Relaxed structures: In6Se5S

In In6Se5S, every In atom was replaced by Al or Ga. Each began in the structure of In6Se5S, and the atoms and the lattice relaxed within its symmetry.

In6Se5S (P3m1), relaxed in rev-vdW-DF2 (VASP):
{"group": "P3m1", "cell": {"a": 4.033, "c": 24.952}, "sites": [["In", "1a", 0, 0, 0.0029], ["In", "1a", 0, 0, 0.1152], ["In", "1b", "1/3", "2/3", 0.666], ["In", "1b", "1/3", "2/3", 0.7784], ["In", "1c", "2/3", "1/3", 0.3289], ["In", "1c", "2/3", "1/3", 0.4416], ["S", "1b", "1/3", "2/3", 0.2844], ["Se", "1a", 0, 0, 0.6138], ["Se", "1a", 0, 0, 0.8305], ["Se", "1b", "1/3", "2/3", 0.4936], ["Se", "1c", "2/3", "1/3", 0.1671], ["Se", "1c", "2/3", "1/3", 0.9507]]}

Al6Se5S (P3m1), relaxed in rev-vdW-DF2 (VASP):
{"group": "P3m1", "cell": {"a": 3.731, "c": 24.388}, "sites": [["Al", "1a", 0, 0, 0.0062], ["Al", "1a", 0, 0, 0.112], ["Al", "1b", "1/3", "2/3", 0.6692], ["Al", "1b", "1/3", "2/3", 0.775], ["Al", "1c", "2/3", "1/3", 0.3322], ["Al", "1c", "2/3", "1/3", 0.4381], ["S", "1b", "1/3", "2/3", 0.2916], ["Se", "1a", 0, 0, 0.6206], ["Se", "1a", 0, 0, 0.8235], ["Se", "1b", "1/3", "2/3", 0.4866], ["Se", "1c", "2/3", "1/3", 0.1605], ["Se", "1c", "2/3", "1/3", 0.9576]]}

Ga6Se5S (P3m1), relaxed in rev-vdW-DF2 (VASP):
{"group": "P3m1", "cell": {"a": 3.762, "c": 23.857}, "sites": [["Ga", "1a", 0, 0, 0.0072], ["Ga", "1a", 0, 0, 0.1099], ["Ga", "1b", "1/3", "2/3", 0.6709], ["Ga", "1b", "1/3", "2/3", 0.7736], ["Ga", "1c", "2/3", "1/3", 0.3343], ["Ga", "1c", "2/3", "1/3", 0.4372], ["S", "1b", "1/3", "2/3", 0.2916], ["Se", "1a", 0, 0, 0.6208], ["Se", "1a", 0, 0, 0.8235], ["Se", "1b", "1/3", "2/3", 0.4871], ["Se", "1c", "2/3", "1/3", 0.1598], ["Se", "1c", "2/3", "1/3", 0.9572]]}
